Crystal record: Mg4Pd3Cu (Cmmm)

This crystal was derived from Mg4Pt3Cu (I4/mmm) by replacing Pt by Pd, then rearranging the Cu and Pd atoms into a pattern of space group Cmmm.

We optimised the atoms and lattice with plane-wave r2SCAN in our DFT code, keeping the symmetry. We then ran the hybrid HSE06 (our DFT code) on the result. For comparison we relaxed it with the machine-learned potential PET-MAD-S 1.6.

Computing times, on virtual CPUs of a shared AMD EPYC server
Method | k-points | One run
r2SCAN (our DFT code) | 7×8×8 | 2.6 min on 2 CPUs
r2SCAN (VASP) | 7×8×8 | not given
r2SCAN+D3(BJ)+SOC (our DFT code) | 7×8×8 | 5.9 min on 8 CPUs
HSE06 (our DFT code) | 7×8×8 | 2.2 min on 16 CPUs
HSE12s (our DFT code) | 7×8×8 | 2.6 min on 16 CPUs
PET-MAD-S 1.6 | n/a | under 1 s on 1 CPU
One run is the wall time to compute the 16-atom cell from scratch, at fixed geometry with those k-points, plus any analysis of its bands, orbitals and charges, which differs between methods.

HSE06 tends to make a metal's bands too wide and its moments too large, so a GGA is often nearer to measurement. The density of states is a broadened average over interpolated bands, and can be 20% or more from the value at the Fermi level itself. The k-mesh alone changes the proportions of a cell here by 1.0%, so axial ratios and single lattice constants are uncertain by about that much. The k-mesh alone can make changes of about 3% in the density of states, so its trend here is hardly resolved.

data_Mg4Pd3Cu
_symmetry_space_group_name_H-M 'Cmmm'
_symmetry_Int_Tables_number 65
_cell_length_a 6.242
_cell_length_b 12.563
_cell_length_c 6.374
_cell_angle_alpha 90
_cell_angle_beta 90
_cell_angle_gamma 90
loop_
_atom_site_label
_atom_site_fract_x
_atom_site_fract_y
_atom_site_fract_z
Mg1 0.25 0.25 0.2513
Mg2 0.25 0 0.2485
Cu1 0 0.1259 0
Pd1 0 0.3754 0.5
Pd2 0 0.373 0
Pd3 0 0.1242 0.5

At 0 K, PET-MAD-S 1.6 finds no imaginary vibration in a supercell of 64 atoms.

Property | Method and value
Formation energy (eV/atom) | r2SCAN gives −0.555, PET-MAD-S 1.6 gives −0.570
Volume per atom (Å³) | r2SCAN gives 15.62, PET-MAD-S 1.6 gives 15.56
Bulk modulus (GPa) | PET-MAD-S 1.6 gives 85
Density of states within 0.4 eV of E_F (states/eV per atom) | r2SCAN gives 0.34, HSE06 gives 0.30

It has no band gap in r2SCAN. It has none in HSE06 or HSE12s either. The force field EAM has no result, as it relaxes the crystal to another structure.